Relaxed structures: Hf2TiVN4

Films of Hf2TiVN4 with (11-20) faces were cut to different thicknesses. Each has the bulk's composition, and bare surfaces. The in-plane lattice was held at the bulk's, and all atoms relaxed.

Hf2TiVN4 (R-3m), relaxed in r2SCAN:
{"group": "R-3m", "cell": {"a": 3.111, "c": 29.795}, "sites": [["Hf", "6c", 0, 0, 0.2517], ["N", "6c", 0, 0, 0.1254], ["N", "6c", 0, 0, 0.3726], ["Ti", "3b", 0, 0, 0.5], ["V", "3a", 0, 0, 0]]}

The (11-20) surface of Hf2TiVN4 (R-3m), 4.6 Å film, relaxed in PBEsol:
24
Lattice="10.0332 0 0 -0.9503 5.2631 0 0 0 16.0878" pbc="T T F"
Hf 2.244 1.28 6.525
N 5.877 1.975 6.537
N 3.206 3.288 6.537
Hf 6.839 3.983 6.525
N 8.775 0.748 6.562
N 0.308 4.515 6.562
Ti 5.017 0 6.69
V -0.475 2.632 6.844
V 0 0 8.044
N 3.647 0.68 8.044
Hf 7.284 1.346 8.044
N 0.909 1.901 8.044
Ti 4.541 2.632 8.044
N 8.174 3.362 8.044
Hf 1.798 3.917 8.044
N 5.436 4.583 8.044
V -0.475 2.632 9.244
Ti 5.017 0 9.398
N 8.775 0.748 9.526
N 0.308 4.515 9.526
Hf 2.244 1.28 9.563
N 5.877 1.975 9.551
N 3.206 3.288 9.551
Hf 6.839 3.983 9.563

The (11-20) surface of Hf2TiVN4 (R-3m), 4.6 Å film, relaxed in r2SCAN:
24
Lattice="10.0914 -0.0034 0 -0.9577 5.3038 0 0 0 16.0878" pbc="T T F"
Hf 2.263 1.282 6.505
N 5.914 1.999 6.544
N 3.22 3.301 6.544
Hf 6.871 4.019 6.505
N 8.814 0.74 6.573
N 0.32 4.561 6.573
Ti 5.046 -0.002 6.676
V -0.479 2.652 6.86
V 0 0 8.044
N 3.663 0.68 8.044
Hf 7.324 1.359 8.044
N 0.944 1.905 8.044
Ti 4.567 2.65 8.044
N 8.19 3.395 8.044
Hf 1.81 3.941 8.044
N 5.471 4.621 8.044
V -0.479 2.652 9.228
Ti 5.046 -0.002 9.412
N 8.814 0.74 9.515
N 5.914 1.999 9.544
N 3.22 3.301 9.544
N 0.32 4.561 9.515
Hf 2.263 1.282 9.583
Hf 6.871 4.019 9.583

The (11-20) surface of Hf2TiVN4 (R-3m), 6.2 Å film, relaxed in PBEsol:
32
Lattice="10.0332 0 0 -0.9503 5.2631 0 0 0 17.6317" pbc="T T F"
Hf 2.187 1.27 6.543
N 5.88 1.965 6.548
N 3.203 3.298 6.548
Hf 6.895 3.994 6.543
N 8.79 0.728 6.579
N 0.293 4.535 6.579
Ti 5.017 0 6.716
V -0.475 2.632 6.872
Ti 4.541 2.632 7.92
N 3.647 0.686 7.973
Hf 7.303 1.333 7.985
N 0.884 1.911 8.025
N 8.199 3.352 8.025
Hf 1.78 3.93 7.985
N 5.436 4.577 7.973
V 0 0 8.077
N 8.674 0.72 9.607
Hf 2.255 1.299 9.646
V -0.475 2.632 9.555
Hf 6.828 3.964 9.646
N 0.408 4.543 9.607
Ti 5.017 0 9.711
N 5.911 1.945 9.659
N 3.172 3.318 9.659
V 0 0 10.76
Ti 4.541 2.632 10.916
N 3.678 0.666 11.084
Hf 7.371 1.362 11.089
N 0.768 1.903 11.053
N 8.315 3.36 11.053
Hf 1.712 3.901 11.089
N 5.404 4.597 11.084

The (11-20) surface of Hf2TiVN4 (R-3m), 6.2 Å film, relaxed in r2SCAN:
32
Lattice="10.0914 -0.0034 0 -0.9577 5.3038 0 0 0 17.6317" pbc="T T F"
Hf 2.18 1.254 6.517
Hf 6.954 4.046 6.517
N 8.829 0.723 6.594
N 5.912 1.981 6.551
N 3.222 3.32 6.551
N 0.305 4.578 6.594
Ti 5.046 -0.002 6.7
V -0.479 2.652 6.883
Ti 4.567 2.65 7.87
N 3.662 0.69 7.959
Hf 7.339 1.344 7.973
N 0.917 1.922 8.015
N 8.217 3.378 8.015
Hf 1.795 3.956 7.973
N 5.472 4.611 7.959
V 0 0 8.117
V -0.479 2.652 9.515
N 8.696 0.726 9.617
N 0.438 4.574 9.617
Hf 2.274 1.305 9.659
N 5.951 1.959 9.673
N 3.183 3.341 9.673
Hf 6.86 3.996 9.659
Ti 5.046 -0.002 9.762
V 0 0 10.749
Ti 4.567 2.65 10.932
N 0.784 1.926 11.037
N 8.35 3.374 11.037
N 3.701 0.668 11.081
Hf 7.433 1.394 11.115
Hf 1.701 3.906 11.115
N 5.433 4.633 11.081

The (11-20) surface of Hf2TiVN4 (R-3m), 7.7 Å film, spin-polarized, relaxed in PBEsol:
40
Lattice="10.0332 0 0 -0.9503 5.2631 0 0 0 19.1757" pbc="T T F"
Hf 2.231 1.306 6.527
N 5.888 1.971 6.549
N 3.195 3.292 6.549
Hf 6.852 3.957 6.527
N 8.755 0.704 6.567
N 0.328 4.559 6.567
Ti 5.017 0 6.733
V -0.475 2.632 6.882
V 0 0 7.846
Ti 4.541 2.632 7.904
N 3.648 0.676 8
Hf 7.306 1.337 7.98
N 0.865 1.912 8.038
N 8.218 3.351 8.038
Hf 1.777 3.926 7.98
N 5.435 4.587 8
Ti 5.017 0 9.588
N 8.76 0.691 9.588
Hf 2.247 1.278 9.588
N 5.877 1.973 9.588
V -0.475 2.632 9.588
N 3.206 3.29 9.588
Hf 6.836 3.985 9.588
N 0.323 4.572 9.588
N 0.865 1.912 11.137
N 8.218 3.351 11.137
N 3.648 0.676 11.176
Hf 7.306 1.337 11.196
Hf 1.777 3.926 11.196
N 5.435 4.587 11.176
V 0 0 11.329
Ti 4.541 2.632 11.272
V -0.475 2.632 12.294
Ti 5.017 0 12.443
N 8.755 0.704 12.609
Hf 2.231 1.306 12.648
N 5.888 1.971 12.627
N 3.195 3.292 12.627
Hf 6.852 3.957 12.648
N 0.328 4.559 12.609

The (11-20) surface of Hf2TiVN4 (R-3m), 7.7 Å film, spin-polarized, relaxed in r2SCAN (doubtful):
40
Lattice="10.0914 -0.0034 0 -0.9577 5.3038 0 0 0 19.1757" pbc="T T F"
Hf 2.197 1.307 6.466
Hf 6.937 3.993 6.466
N 8.771 0.622 6.555
N 5.918 1.971 6.587
V -0.479 2.652 6.639
N 3.216 3.329 6.587
N 0.362 4.678 6.555
Ti 5.046 -0.002 6.686
V 0 0 7.944
Ti 4.567 2.65 7.87
N 3.655 0.686 7.967
Hf 7.384 1.326 7.957
N 0.886 1.94 8.013
N 8.248 3.36 8.013
Hf 1.75 3.974 7.957
N 5.479 4.615 7.967
Ti 5.046 -0.002 9.588
N 8.756 0.657 9.588
Hf 2.288 1.325 9.588
N 5.917 1.97 9.588
V -0.479 2.652 9.588
N 3.217 3.331 9.588
Hf 6.845 3.975 9.588
N 0.377 4.643 9.588
V 0 0 11.232
N 3.655 0.686 11.209
Hf 7.384 1.326 11.219
N 0.886 1.94 11.163
N 8.248 3.36 11.163
Hf 1.75 3.974 11.219
N 5.479 4.615 11.209
Ti 4.567 2.65 11.305
Ti 5.046 -0.002 12.49
V -0.479 2.652 12.536
N 8.771 0.622 12.621
N 5.918 1.971 12.589
N 3.216 3.329 12.589
N 0.362 4.678 12.621
Hf 2.197 1.307 12.709
Hf 6.937 3.993 12.709
